Crystal record: CaLa2NbO6 (P21/c)

This crystal was derived from CaLa2TiO6 (P21/c; itself made from MgLa2TiO6 by substitution) by replacing Ti by Nb.

How was it computed?
PBEsol: plane-wave DFT (VASP), gave the structure
MACE-MPA-0: machine-learned potential, relaxed for itself

Computing times, on virtual CPUs of a shared server
Method | k-points | One run
PBEsol (VASP) | 7×6×4 | 5 min on 16 CPUs
MACE-MPA-0 | n/a | under 1 s on 1 CPU
One run is the wall time to compute the 20-atom cell from scratch, at fixed geometry with those k-points, plus any analysis of its bands, orbitals and charges, which differs between methods.

The density of states is a broadened average over interpolated bands, and can be 20% or more from the value at the Fermi level itself. The orbitals' densities at the program's own Fermi level add up to more than the PBEsol density of states. Two such values in three are over 10% too low, and some by half.

Where are the atoms?
data_CaLa2NbO6
_symmetry_space_group_name_H-M 'P21/c'
_symmetry_Int_Tables_number 14
_cell_length_a 5.713
_cell_length_b 5.948
_cell_length_c 9.903
_cell_angle_alpha 90
_cell_angle_beta 124.71
_cell_angle_gamma 90
loop_
_atom_site_label
_atom_site_fract_x
_atom_site_fract_y
_atom_site_fract_z
O1 0.1498 0.4619 0.2668
O2 0.3874 0.2869 0.0653
O3 0.2683 0.8167 0.0579
Ca1 0 0 0.5
Nb1 0.5 0 0
La1 0.2711 0.0652 0.2532

What does the calculation predict?
Property | Method and value
Formation energy (eV/atom) | PBEsol gives −3.203, MACE-MPA-0 gives −3.236
Volume per atom (Å³) | PBEsol gives 13.83, MACE-MPA-0 gives 14.44
Bulk modulus (GPa) | MACE-MPA-0 gives 128
Density of states within 0.4 eV of E_F (states/eV per atom) | PBEsol gives 0.39

It has no band gap in PBEsol, and the states at the Fermi level are mainly Nb d.

What is known of its stability?
At 0 K, MACE-MPA-0 finds no imaginary vibration in a supercell of 80 atoms.